Relaxed structures: Ti2Ta2C3

In Ti2Ta2C3, one Ta atom in 8 was replaced by Sc or Sn. All runs used one cell of 28 atoms, in which the atoms and the lattice relaxed.

Sc substituting for Ta in Ti2Ta2C3 (P-1), 1 in 8, relaxed in r2SCAN:
28
Lattice="4.1131 -1.5659 5.2015 5.2039 4.6978 -0.0192 -1.0905 6.2633 5.2203" pbc="T T T"
C 5.2 4.698 -0.016
Ta 3.814 3.124 0.608
C 2.316 1.598 1.323
Ti 1.038 3.151 1.898
Ti 6.254 4.701 1.875
Ti 3.05 1.584 3.309
Ti 3.054 4.718 3.319
C 1.77 3.144 3.896
C 6.982 4.694 3.869
C 1.748 6.266 3.859
Ta 5.528 3.108 4.564
Ta 0.334 4.725 4.598
Ta 5.508 6.269 4.571
C 4.112 1.565 5.201
C 4.133 4.676 5.179
C 4.137 7.851 5.191
Ta 2.718 3.139 5.823
Ta 7.915 4.699 5.798
Sc 2.736 6.265 5.911
C 6.457 3.13 6.503
C 1.232 4.672 6.542
C 6.449 6.26 6.505
Ti 5.16 4.685 7.066
Ti 5.159 7.818 7.094
Ti 1.966 4.681 8.527
Ti 7.168 6.242 8.519
C 5.895 7.817 9.096
Ta 4.428 6.254 9.789

Sc substituting for Ta in Ti2Ta2C3 (P-1), 1 in 8, relaxed in PBEsol:
28
Lattice="4.0883 -1.5566 5.1744 5.1662 4.6705 -0.0138 -1.0776 6.2272 5.1884" pbc="T T T"
C 5.163 4.67 -0.012
Ta 3.783 3.107 0.611
C 2.3 1.586 1.319
Ti 1.026 3.132 1.889
Ti 6.206 4.674 1.871
Ti 3.035 1.574 3.291
Ti 3.041 4.689 3.3
C 6.936 4.667 3.849
C 1.746 6.23 3.839
C 1.763 3.125 3.87
Ta 5.493 3.093 4.54
Ta 5.475 6.232 4.547
Ta 0.336 4.695 4.568
C 4.088 1.556 5.173
C 4.106 4.653 5.155
C 4.109 7.802 5.166
Ta 2.701 3.12 5.794
Ta 7.862 4.671 5.775
Sc 2.719 6.229 5.876
C 6.414 3.112 6.475
C 1.229 4.648 6.506
C 6.407 6.225 6.477
Ti 5.125 4.659 7.032
Ti 5.124 7.775 7.058
Ti 1.965 4.655 8.477
Ti 7.131 6.208 8.473
C 5.862 7.772 9.044
Ta 4.408 6.219 9.734

Sc substituting for Ta in Ti2Ta2C3 (P-1), 1 in 8, relaxed in HSE06:
28
Lattice="4.0914 -1.5604 5.1608 5.1929 4.6803 -0.0323 -1.1014 6.24 5.1921" pbc="T T T"
C 5.187 4.68 -0.029
Ta 3.809 3.11 0.602
C 2.309 1.59 1.316
Ti 6.245 4.682 1.837
Ti 1.038 3.141 1.874
Ti 3.024 1.576 3.293
Ti 3.029 4.7 3.301
C 6.955 4.675 3.822
C 1.738 6.242 3.828
C 1.756 3.132 3.862
Ta 5.502 3.094 4.514
Ta 5.482 6.247 4.522
Ta 0.317 4.708 4.56
C 4.109 4.661 5.14
C 4.089 1.558 5.161
C 4.113 7.819 5.152
Ta 2.702 3.129 5.789
Ta 7.886 4.68 5.752
Sc 2.72 6.242 5.876
C 6.425 3.118 6.455
C 1.216 4.657 6.505
C 6.42 6.237 6.457
Ti 5.139 4.67 7.004
Ti 5.142 7.787 7.03
Ti 1.933 4.665 8.482
Ti 7.124 6.22 8.46
C 5.86 7.788 9.021
Ta 4.389 6.23 9.71

Sn substituting for Ta in Ti2Ta2C3 (P-1), 1 in 8, relaxed in r2SCAN:
28
Lattice="4.1104 -1.5692 5.1777 5.218 4.7076 -0.0329 -1.1084 6.2779 5.2117" pbc="T T T"
Ta 3.819 3.162 0.588
C 2.298 1.621 1.287
Ti 6.253 4.712 1.843
Ti 1.029 3.165 1.888
Ti 3.045 1.599 3.279
Ti 3.038 4.745 3.316
C 6.985 4.701 3.827
C 1.757 3.157 3.876
C 1.734 6.284 3.868
Ta 5.537 3.11 4.521
Ta 5.535 6.282 4.507
Ta 0.324 4.74 4.571
C 4.134 4.674 5.126
C 4.133 7.874 5.134
C 4.105 -1.565 5.169
C 4.106 1.57 5.174
Ta 2.7 3.114 5.795
Ta 7.913 4.71 5.756
Sn 2.851 6.273 6.179
C 6.458 3.138 6.46
C 1.202 4.668 6.499
C 6.447 6.268 6.458
Ti 5.157 4.689 7.019
Ti 5.152 7.839 7.052
Ti 1.936 4.681 8.491
Ti 7.145 6.24 8.495
C 5.876 7.829 9.052
Ta 4.411 6.274 9.76

Sn substituting for Ta in Ti2Ta2C3 (P-1), 1 in 8, relaxed in PBEsol:
28
Lattice="4.087 -1.5602 5.1472 5.1852 4.6807 -0.0304 -1.099 6.2419 5.1785" pbc="T T T"
Ta 3.792 3.143 0.59
C 2.281 1.613 1.282
Ti 6.215 4.684 1.831
Ti 1.019 3.149 1.876
Ti 3.028 1.59 3.26
Ti 3.024 4.717 3.295
C 1.749 3.139 3.849
C 6.945 4.674 3.802
C 1.732 6.249 3.847
Ta 5.504 3.095 4.49
Ta 0.321 4.71 4.538
Ta 5.504 6.244 4.476
C 4.081 -1.556 5.137
C 4.082 1.561 5.141
C 4.111 4.647 5.1
C 4.11 7.829 5.106
Ta 7.865 4.682 5.728
Ta 2.684 3.096 5.763
Sn 2.837 6.237 6.152
C 6.419 3.12 6.426
C 6.409 6.232 6.424
C 1.194 4.641 6.461
Ti 5.127 4.662 6.98
Ti 5.122 7.793 7.01
Ti 1.93 4.653 8.439
Ti 7.109 6.206 8.443
C 5.844 7.784 8.995
Ta 4.386 6.24 9.693

Sn substituting for Ta in Ti2Ta2C3 (P-1), 1 in 8, relaxed in HSE06:
28
Lattice="4.0849 -1.5637 5.1309 5.2067 4.6902 -0.0498 -1.1227 6.2542 5.181" pbc="T T T"
Ta 3.814 3.146 0.581
C 2.293 1.613 1.277
Ti 6.247 4.694 1.798
Ti 1.031 3.154 1.861
Ti 3.018 1.591 3.259
Ti 3.011 4.727 3.297
C 1.74 3.145 3.839
C 6.956 4.684 3.773
C 1.72 6.26 3.835
Ta 5.507 6.259 4.449
Ta 5.509 3.098 4.462
Ta 0.304 4.721 4.529
C 4.078 -1.56 5.124
C 4.079 1.565 5.13
C 4.108 4.659 5.086
C 4.106 7.841 5.094
Ta 7.88 4.692 5.701
Ta 2.678 3.106 5.758
Sn 2.82 6.248 6.12
C 6.424 3.126 6.403
C 6.415 6.244 6.401
C 1.183 4.652 6.459
Ti 5.132 4.674 6.947
Ti 5.127 7.806 6.979
Ti 1.896 4.664 8.441
Ti 7.093 6.217 8.428
C 5.833 7.799 8.969
Ta 4.364 6.252 9.668
